Monoclinic KMgBO3 from first principles

This crystal was modelled from LiCdBO3 (P-1) by replacing Cd by Mg, then replacing Li by K.

Method
Structure relaxed by r2SCAN in our DFT code. Also run on that structure: the hybrid HSE06 (our DFT code). Relaxed separately: PBEsol (our DFT code).

Computing times, on virtual CPUs of a shared AMD EPYC server
Method | k-points | One run
r2SCAN (our DFT code) | 6×6×5 | 57 s on 1 CPU
PBEsol (our DFT code) | 6×6×5 | 56 s on 1 CPU
LAK (VASP) | 6×6×5 | not given
mTASK (VASP) | 6×6×5 | not given
HSE06 (our DFT code) | 4×3×3 | 43 s on 1 CPU
DD-r2SCANH (our DFT code) | 4×3×3 | 84 s on 1 CPU
HSE06+BSE (VASP) | 6×5×4 | not given
One run is the wall time to compute the 12-atom cell from scratch, at fixed geometry with those k-points, plus any analysis of its bands, orbitals and charges, which differs between methods. One run of DD-r2SCANH (our DFT code) leaves out the run for its permittivity. The time of a method with +BSE in its name includes its semilocal bands and screening, but not the run whose gap it borrows.

An atom moved by 1.0 Å as the cell relaxed, so its bonds may not be those that it was built with. The cell's proportions changed by 34% as it relaxed.

Properties
Band gap (eV): r2SCAN gives 5.10, HSE06 gives 6.16, PBEsol gives 4.29
Formation energy (eV/atom): r2SCAN gives −2.584, PBEsol gives −2.421
Volume per atom (Å³): r2SCAN gives 11.60, PBEsol gives 11.60
Mean static permittivity: r2SCAN gives 7.0, PBEsol gives 7.6

In r2SCAN the gap is nearly direct; the valence edge is mainly O p; the conduction edge is mainly K s and O s. The hybrid DD-r2SCANH in our DFT code disagrees on the band gap, giving 8.48 eV. mTASK in the program VASP disagrees on the band gap, giving 8.26 eV. Excitons were added by the Bethe-Salpeter equation (HSE06+BSE, in VASP), on r2SCAN bands moved rigidly to the gap of HSE06. In tests, such excitons' binding energies lay 10 to 90% above those of published calculations. The ions are held still. In a polar crystal their screening weakens the real binding, at times severalfold if it is well under 1 eV. The equation's k-mesh and limited bands can put its refractive index 5% off, or 10% near the absorption edge. HSE06's gap is often 1 to 3 eV too narrow in a wide-gap crystal, and about 1 eV in a thin film, which puts the excitons too low by as much, and an index up to 15% too high. In HSE06+BSE, the lowest direct exciton's binding energy is 0.96 eV, the lowest bright exciton's energy is 5.21 eV and the mean refractive index at 589 nm is 1.70. The binding energy counts from the smallest direct gap, and that exciton is bright.

Stability
At 0 K, r2SCAN finds no imaginary vibration at the zone centre.

Structure
The crystal is monoclinic (C2/c). Its primitive cell in extended XYZ format, in Å:
12
Lattice="5.4909 0.0534 -0.4146 2.7618 4.6811 -0.8857 2.0393 -2.0192 5.5908" pbc="T T T"
K 7.263 1.821 0.559
K 3.029 0.894 3.732
B 5.748 2.454 3.303
B 4.544 0.262 0.987
O 4.602 2.872 2.625
O 5.69 -0.157 1.665
O 6.922 3.128 3.118
O 3.37 -0.412 1.172
O 4.579 1.357 0.123
O 5.713 1.358 4.167
Mg 4.463 3.312 0.549
Mg 5.829 -0.596 3.741